Relaxed structures: ZnIn2Te4

In ZnIn2Te4, a fraction x of the In atoms was replaced by Ga. Every composition used one cell of 7 atoms with 2 of these sites, and the atoms and the lattice relaxed.

ZnIn2Te4 (I-4), relaxed in r2SCAN (VASP):
{"group": "I-4", "cell": {"a": 6.202, "c": 12.495}, "sites": [["In", "2b", 0, 0, 0.5], ["In", "2d", 0, 0.5, 0.75], ["Te", "8g", 0.2165, 0.7378, 0.131], ["Zn", "2a", 0, 0, 0]]}
